Relaxed structures: MgHgF2

In MgHgF2, a fraction x of the Hg atoms was replaced by Zn. Every composition used one cell of 16 atoms with 4 of these sites, and the atoms and the lattice relaxed.

MgHgF2 (R-3m), relaxed in r2SCAN (doubtful):
{"group": "R-3m", "cell": {"a": 3.128, "c": 24.234}, "sites": [["F", "6c", 0, 0, 0.2959], ["Hg", "3b", 0, 0, 0.5], ["Mg", "3a", 0, 0, 0]]}

MgHgF2 (R-3m), relaxed in PBEsol:
{"group": "R-3m", "cell": {"a": 3.102, "c": 25.325}, "sites": [["F", "6c", 0, 0, 0.2968], ["Hg", "3b", 0, 0, 0.5], ["Mg", "3a", 0, 0, 0]]}

Mg4ZnHg3F8 (R-3m), unstable to distortion according to a learned potential, relaxed in PBEsol:
{"group": "R-3m", "cell": {"a": 6.125, "c": 25.491}, "sites": [["F", "6c", 0, 0, 0.2035], ["F", "18h", 0.0001, 0.5, 0.7964], ["Hg", "9e", 0, 0.5, 0], ["Mg", "3b", 0, 0, 0.5], ["Mg", "9d", 0, 0.5, 0.5], ["Zn", "3a", 0, 0, 0]]}

Mg2ZnHgF4 (P2/m), relaxed in r2SCAN (doubtful):
{"group": "P2/m", "cell": {"a": 5.198, "b": 3.05, "c": 8.488, "beta": 102.24}, "sites": [["F", "2m", 0.2945, 0, 0.886], ["F", "2n", 0.2056, 0.5, 0.1141], ["Hg", "1f", 0, 0.5, 0.5], ["Mg", "1a", 0, 0, 0], ["Mg", "1e", 0.5, 0.5, 0], ["Zn", "1g", 0.5, 0, 0.5]]}

Mg2ZnHgF4 (P2/m), relaxed in PBEsol (doubtful: the k-mesh, or the interpolation on it, may be too coarse):
{"group": "P2/m", "cell": {"a": 5.196, "b": 3.045, "c": 8.748, "beta": 101.87}, "sites": [["F", "2m", 0.2954, 0, 0.8883], ["F", "2n", 0.2048, 0.5, 0.1118], ["Hg", "1f", 0, 0.5, 0.5], ["Mg", "1a", 0, 0, 0], ["Mg", "1e", 0.5, 0.5, 0], ["Zn", "1g", 0.5, 0, 0.5]]}

Mg4Zn3HgF8 (R-3m), unstable to distortion according to a learned potential, relaxed in PBEsol:
{"group": "R-3m", "cell": {"a": 5.987, "c": 25.816}, "sites": [["F", "6c", 0, 0, 0.2958], ["F", "18h", 0, 0.5, 0.7042], ["Hg", "3b", 0, 0, 0.5], ["Mg", "3a", 0, 0, 0], ["Mg", "9e", 0, 0.5, 0], ["Zn", "9d", 0, 0.5, 0.5]]}

MgZnF2 (R-3m), relaxed in r2SCAN (doubtful):
{"group": "R-3m", "cell": {"a": 2.957, "c": 25.497}, "sites": [["F", "6c", 0, 0, 0.2952], ["Mg", "3a", 0, 0, 0], ["Zn", "3b", 0, 0, 0.5]]}

MgZnF2 (R-3m), relaxed in PBEsol:
{"group": "R-3m", "cell": {"a": 2.975, "c": 25.807}, "sites": [["F", "6c", 0, 0, 0.2955], ["Mg", "3a", 0, 0, 0], ["Zn", "3b", 0, 0, 0.5]]}
